Relaxed structures: AcZn2VN4

One point defect at a time was put into AcZn2VN4: N vacancy; Zn-on-N antisite; V-on-Ac antisite. The perfect cell has 32 atoms. Its lattice was held, and the atoms relaxed.

AcZn2VN4 (I-42m), relaxed in r2SCAN:
{"group": "I-42m", "cell": {"a": 5.37, "c": 7.349}, "sites": [["Ac", "2a", 0, 0, 0], ["N", "8i", 0.1922, 0.1922, 0.6474], ["V", "2b", 0, 0, 0.5], ["Zn", "4d", 0, 0.5, 0.25]]}

AcZn2VN4 (I-42m), relaxed in PBEsol:
{"group": "I-42m", "cell": {"a": 5.347, "c": 7.25}, "sites": [["Ac", "2a", 0, 0, 0], ["N", "8i", 0.1926, 0.1926, 0.6493], ["V", "2b", 0, 0, 0.5], ["Zn", "4d", 0, 0.5, 0.25]]}

AcZn2VN4 (I-42m), relaxed in r2SCAN+rVV10:
{"group": "I-42m", "cell": {"a": 5.364, "c": 7.287}, "sites": [["Ac", "2a", 0, 0, 0], ["N", "8i", 0.1921, 0.1921, 0.6486], ["V", "2b", 0, 0, 0.5], ["Zn", "4d", 0, 0.5, 0.25]]}

A neutral N vacancy in AcZn2VN4 (I-42m), 32-atom cell, spin-polarized, relaxed in r2SCAN:
31
Lattice="5.3698 -5.3698 0 -5.3698 -5.3698 0 -5.3698 0 -7.3487" pbc="T T T"
V -2.696 -8.066 -7.332
Ac -5.381 -5.381 -7.321
N -1.633 -3.731 -6.284
N -3.731 -1.633 -6.284
N -3.732 -7.072 -6.213
N -7.072 -3.732 -6.213
Zn -2.671 -5.349 -5.521
Zn -5.349 -2.671 -5.521
Zn -5.398 -8.094 -5.416
Zn -8.094 -5.398 -5.416
N -6.396 -6.396 -4.755
N -0.965 -6.335 -4.781
N -4.329 -4.329 -4.784
Ac -2.649 -8.019 -3.696
V -5.362 -5.362 -3.692
V 0.026 -5.343 -3.663
Ac -2.678 -2.678 -3.654
N -1.025 -9.695 -2.605
N -4.326 -6.394 -2.605
N 1.008 -6.398 -2.574
N -1.028 -4.362 -2.574
Zn 2.666 -5.352 -1.887
Zn 0.018 -2.704 -1.887
Zn -0.004 -8.052 -1.837
Zn -2.683 -5.373 -1.837
N -1.662 -7.031 -1.084
N -3.718 -3.718 -1.084
N 1.646 -3.724 -1.092
N -1.663 -1.663 -1.093
Ac -5.382 -5.382 -0.09
V 2.681 -2.689 -0.01

A neutral N vacancy in AcZn2VN4 (I-42m), 32-atom cell, spin-polarized, relaxed in PBEsol:
31
Lattice="5.3474 -5.3474 0 -5.3474 -5.3474 0 -5.3474 0 -7.2498" pbc="T T T"
V -2.683 -8.03 -7.234
Ac -5.36 -5.36 -7.218
N -1.621 -3.717 -6.181
N -3.717 -1.621 -6.181
N -3.713 -7.039 -6.114
N -7.039 -3.713 -6.114
Zn -2.661 -5.33 -5.448
Zn -5.33 -2.661 -5.448
Zn -5.359 -8.069 -5.327
Zn -8.069 -5.359 -5.327
N -6.37 -6.37 -4.708
N -0.955 -6.302 -4.728
N -4.309 -4.309 -4.738
Ac -2.628 -7.975 -3.634
V -5.339 -5.339 -3.644
V 0.034 -5.314 -3.614
Ac -2.666 -2.666 -3.619
N -1.019 -9.655 -2.556
N -4.307 -6.366 -2.556
N 0.995 -6.377 -2.537
N -1.03 -4.352 -2.537
Zn 2.653 -5.328 -1.879
Zn 0.02 -2.695 -1.879
Zn -0.001 -8.027 -1.805
Zn -2.679 -5.349 -1.805
N -1.654 -7.001 -1.08
N -3.71 -3.71 -1.072
N 1.636 -3.711 -1.095
N -1.66 -1.66 -1.114
Ac -5.369 -5.369 -0.091
V 2.669 -2.678 -0.005

A neutral N vacancy in AcZn2VN4 (I-42m), 32-atom cell, spin-polarized, relaxed in r2SCAN+rVV10:
31
Lattice="5.3645 -5.3645 0 -5.3645 -5.3645 0 -5.3645 0 -7.2865" pbc="T T T"
V -2.692 -8.057 -7.271
Ac -5.378 -5.378 -7.259
N -3.727 -7.066 -6.153
N -7.066 -3.727 -6.153
N -1.631 -3.725 -6.221
N -3.725 -1.631 -6.221
Zn -2.669 -5.347 -5.476
Zn -5.347 -2.669 -5.476
Zn -5.385 -8.091 -5.361
Zn -8.091 -5.385 -5.361
N -4.326 -4.326 -4.756
N -6.388 -6.388 -4.724
N -0.961 -6.325 -4.75
Ac -2.646 -8.01 -3.66
V -5.356 -5.356 -3.662
V 0.031 -5.333 -3.635
Ac -2.676 -2.676 -3.63
N -1.022 -9.687 -2.575
N -4.322 -6.386 -2.575
N 1.004 -6.392 -2.547
N -1.027 -4.361 -2.547
Zn 2.663 -5.348 -1.875
Zn 0.017 -2.701 -1.875
Zn -0.003 -8.046 -1.82
Zn -2.681 -5.367 -1.82
N -1.662 -7.026 -1.085
N -3.714 -3.714 -1.082
N 1.644 -3.72 -1.092
N -1.662 -1.662 -1.095
Ac -5.377 -5.377 -0.087
V 2.678 -2.686 -0.009

A neutral Zn-on-N antisite in AcZn2VN4 (I-42m), 32-atom cell, spin-polarized, relaxed in r2SCAN:
32
Lattice="5.3698 -5.3698 0 -5.3698 -5.3698 0 -5.3698 0 -7.3487" pbc="T T T"
Ac -5.271 -5.271 -7.214
N -1.645 -3.688 -6.433
N -3.688 -1.645 -6.433
N -3.567 -6.917 -6.256
N -6.917 -3.567 -6.256
Zn -5.35 -7.98 -5.496
Zn -7.98 -5.35 -5.496
Zn -2.576 -5.263 -5.47
Zn -5.263 -2.576 -5.47
N -6.285 -6.285 -4.895
N -0.845 -6.215 -4.733
N -4.229 -4.229 -4.724
Zn 0.635 -4.735 -4.563
Ac -2.681 -8.051 -3.796
V -5.308 -5.308 -3.718
Ac -2.563 -2.563 -3.726
V -0.654 -6.023 -2.86
N -1.026 -9.729 -2.634
N -4.359 -6.396 -2.634
N 1.014 -6.484 -2.482
N -1.114 -4.356 -2.482
Zn 2.628 -5.33 -1.963
Zn 0.04 -2.741 -1.963
Zn 0.088 -8.251 -1.8
Zn -2.881 -5.282 -1.8
N -1.572 -6.942 -1.287
N 1.68 -3.69 -1.215
N -1.698 -1.698 -1.245
N -3.771 -3.771 -0.899
V -2.636 -8.005 -0.156
Ac -0.113 -0.113 -0.129
V -2.643 -2.643 -0.003

A neutral Zn-on-N antisite in AcZn2VN4 (I-42m), 32-atom cell, spin-polarized, relaxed in PBEsol:
32
Lattice="5.3474 -5.3474 0 -5.3474 -5.3474 0 -5.3474 0 -7.2498" pbc="T T T"
V -7.98 -2.633 -7.249
Ac -5.245 -5.245 -7.121
N -1.628 -3.673 -6.318
N -3.673 -1.628 -6.318
N -3.564 -6.893 -6.153
N -6.893 -3.564 -6.153
Zn -5.316 -7.946 -5.444
Zn -7.946 -5.316 -5.444
Zn -2.571 -5.249 -5.385
Zn -5.249 -2.571 -5.385
N -6.26 -6.26 -4.839
N -0.846 -6.193 -4.681
N -4.209 -4.209 -4.673
Zn 0.639 -4.709 -4.472
Ac -2.677 -8.025 -3.716
V -5.286 -5.286 -3.668
Ac -2.547 -2.547 -3.695
V -0.66 -6.008 -2.827
N -1.029 -9.69 -2.586
N -4.343 -6.377 -2.586
N 1.012 -6.437 -2.464
N -1.089 -4.336 -2.464
Zn 2.621 -5.309 -1.94
Zn 0.039 -2.726 -1.94
Zn 0.09 -8.219 -1.79
Zn -2.872 -5.258 -1.79
N -1.569 -6.916 -1.293
N 1.672 -3.676 -1.198
N -1.691 -1.691 -1.24
N -3.755 -3.755 -0.9
V -2.62 -7.967 -0.142
Ac -0.112 -0.112 -0.121

A neutral Zn-on-N antisite in AcZn2VN4 (I-42m), 32-atom cell, spin-polarized, relaxed in r2SCAN+rVV10:
32
Lattice="5.3645 -5.3645 0 -5.3645 -5.3645 0 -5.3645 0 -7.2865" pbc="T T T"
Ac -5.266 -5.266 -7.159
N -1.64 -3.68 -6.364
N -3.68 -1.64 -6.364
N -3.565 -6.911 -6.196
N -6.911 -3.565 -6.196
Zn -5.339 -7.972 -5.45
Zn -7.972 -5.339 -5.45
Zn -2.577 -5.26 -5.423
Zn -5.26 -2.577 -5.423
N -6.279 -6.279 -4.859
N -0.841 -6.205 -4.711
N -4.228 -4.228 -4.693
Zn 0.642 -4.722 -4.508
Ac -2.678 -8.043 -3.757
V -5.303 -5.303 -3.685
Ac -2.563 -2.563 -3.706
V -0.658 -6.022 -2.845
N -1.023 -9.718 -2.602
N -4.353 -6.388 -2.602
N 1.009 -6.478 -2.461
N -1.113 -4.355 -2.461
Zn 2.625 -5.327 -1.955
Zn 0.038 -2.739 -1.955
Zn 0.088 -8.24 -1.782
Zn -2.876 -5.277 -1.782
N -1.573 -6.937 -1.275
N 1.679 -3.686 -1.213
N -1.696 -1.696 -1.246
N -3.767 -3.767 -0.893
V -2.633 -7.998 -0.151
Ac -0.114 -0.114 -0.124
V -2.639 -2.639 -0.005

A neutral V-on-Ac antisite in AcZn2VN4 (I-42m), 32-atom cell, spin-polarized, relaxed in r2SCAN:
32
Lattice="5.3698 -5.3698 0 -5.3698 -5.3698 0 -5.3698 0 -7.3487" pbc="T T T"
V -2.663 -8.038 -7.295
Ac -5.378 -5.392 -7.107
N -3.982 -1.43 -6.693
N -3.56 -6.967 -6.222
N -7.112 -3.699 -6.209
N -1.807 -3.633 -6.193
Zn -8.793 -5.03 -6.068
Zn -2.164 -5.501 -5.815
Zn -5.412 -2.436 -5.664
Zn -5.411 -8.244 -5.508
N -6.204 -6.516 -4.759
N -4.577 -4.133 -4.765
N -4.4 -9.643 -4.535
N -0.971 -6.436 -4.543
Ac -2.71 -2.639 -3.828
V -5.352 -5.348 -3.733
Ac -2.6 -8.137 -3.619
V 0.003 -5.38 -3.491
N -4.248 -6.339 -2.538
N -1.133 -4.289 -2.511
N -0.98 -9.869 -2.439
N 1.071 -6.453 -2.449
Zn -2.599 -5.38 -1.768
Zn 2.71 -5.427 -1.708
Zn -0.022 -2.805 -1.741
Zn 0.025 -8.147 -1.641
N -1.614 -7.075 -1.07
N 1.653 -3.748 -1.104
V -5.164 -5.627 -1.003
N -1.419 -1.548 -0.864
N -3.906 -3.944 -0.723
V -2.761 -8.014 -0.054

A neutral V-on-Ac antisite in AcZn2VN4 (I-42m), 32-atom cell, spin-polarized, relaxed in PBEsol:
32
Lattice="5.3474 -5.3474 0 -5.3474 -5.3474 0 -5.3474 0 -7.2498" pbc="T T T"
V -2.656 -8.003 -7.21
Ac -5.356 -5.362 -7.03
N -3.988 -1.407 -6.633
N -3.563 -6.95 -6.123
N -7.084 -3.693 -6.116
N -1.81 -3.615 -6.09
Zn -8.748 -5.008 -5.987
Zn -2.158 -5.485 -5.746
Zn -5.397 -2.425 -5.604
Zn -5.384 -8.197 -5.437
N -6.209 -6.481 -4.718
N -4.559 -4.111 -4.722
N -4.386 -9.599 -4.467
N -0.967 -6.412 -4.476
Ac -2.702 -2.638 -3.778
V -5.331 -5.331 -3.693
Ac -2.576 -8.119 -3.575
V 0.002 -5.355 -3.428
N -4.231 -6.336 -2.509
N -1.136 -4.255 -2.454
N -0.963 -9.83 -2.378
N 1.078 -6.433 -2.391
Zn -2.589 -5.368 -1.742
Zn 2.709 -5.405 -1.672
Zn -0.009 -2.776 -1.722
Zn 0.028 -8.114 -1.613
N -1.603 -7.046 -1.072
N 1.652 -3.735 -1.108
V -5.135 -5.597 -1.007
N -1.374 -1.51 -0.807
N -3.9 -3.958 -0.713
V -2.755 -7.975 -0.054

A neutral V-on-Ac antisite in AcZn2VN4 (I-42m), 32-atom cell, spin-polarized, relaxed in r2SCAN+rVV10:
32
Lattice="5.3645 -5.3645 0 -5.3645 -5.3645 0 -5.3645 0 -7.2865" pbc="T T T"
V -2.663 -8.031 -7.233
Ac -5.372 -5.386 -7.068
N -3.977 -1.429 -6.632
N -3.565 -6.969 -6.156
N -7.104 -3.7 -6.147
N -1.794 -3.637 -6.146
Zn -8.758 -5.036 -6.004
Zn -2.166 -5.498 -5.769
Zn -5.407 -2.441 -5.617
Zn -5.4 -8.234 -5.473
N -6.213 -6.505 -4.73
N -4.559 -4.137 -4.734
N -4.397 -9.634 -4.496
N -0.968 -6.431 -4.505
Ac -2.708 -2.637 -3.789
V -5.349 -5.345 -3.704
Ac -2.601 -8.126 -3.591
V 0.002 -5.373 -3.456
N -4.252 -6.338 -2.513
N -1.131 -4.283 -2.473
N -0.977 -9.855 -2.413
N 1.069 -6.444 -2.411
Zn -2.606 -5.374 -1.758
Zn 2.712 -5.417 -1.693
Zn -0.019 -2.788 -1.733
Zn 0.021 -8.14 -1.633
N -1.617 -7.067 -1.076
N 1.652 -3.741 -1.106
V -5.163 -5.613 -0.975
N -1.42 -1.541 -0.849
N -3.901 -3.938 -0.723
V -2.757 -8.006 -0.056
